Relaxed structures: GeSiO4

Biaxial strain was applied to GeSiO4 in the (100) plane. Positive strain is tensile. Indices refer to the conventional cell of the ordered crystal (Cmmm). On the tetragonal axes of the simpler crystal in which Si and Ge aren't told apart, (100) is of the type {110}. The atoms and the rest of the lattice relaxed, so that the only stress is the imposed one.

GeSiO4 (Cmmm), -1% biaxial strain in the (100) plane, relaxed in PBE (VASP):
{"group": "Cmmm", "cell": {"a": 6.14, "b": 6.148, "c": 2.773}, "sites": [["Ge", "2c", 0, 0.5, 0.5], ["O", "4h", 0.1853, 0, 0.5], ["O", "4i", 0, 0.2968, 0], ["Si", "2a", 0, 0, 0]]}

GeSiO4 (Cmmm), -0.5% biaxial strain in the (100) plane, relaxed in PBE (VASP):
{"group": "Cmmm", "cell": {"a": 6.137, "b": 6.171, "c": 2.787}, "sites": [["Ge", "2c", 0, 0.5, 0.5], ["O", "4g", 0.203, 0.5, 0], ["O", "4j", 0, 0.185, 0.5], ["Si", "2a", 0, 0, 0]]}

GeSiO4 (Cmmm), +0.5% biaxial strain in the (100) plane, relaxed in PBE (VASP):
{"group": "Cmmm", "cell": {"a": 6.116, "b": 6.233, "c": 2.815}, "sites": [["Ge", "2c", 0, 0.5, 0.5], ["O", "4g", 0.2027, 0.5, 0], ["O", "4j", 0, 0.1844, 0.5], ["Si", "2a", 0, 0, 0]]}

GeSiO4 (Cmmm), +1% biaxial strain in the (100) plane, relaxed in PBE (VASP):
{"group": "Cmmm", "cell": {"a": 6.105, "b": 6.264, "c": 2.829}, "sites": [["Ge", "2c", 0, 0.5, 0.5], ["O", "4g", 0.2025, 0.5, 0], ["O", "4j", 0, 0.1841, 0.5], ["Si", "2a", 0, 0, 0]]}

GeSiO4 (Cmmm), +1% biaxial strain in the (100) plane, other dimensions held, relaxed in PBE (VASP):
{"group": "Cmmm", "cell": {"a": 6.126, "b": 6.264, "c": 2.829}, "sites": [["Ge", "2c", 0, 0.5, 0.5], ["O", "4g", 0.2023, 0.5, 0], ["O", "4j", 0, 0.184, 0.5], ["Si", "2a", 0, 0, 0]]}
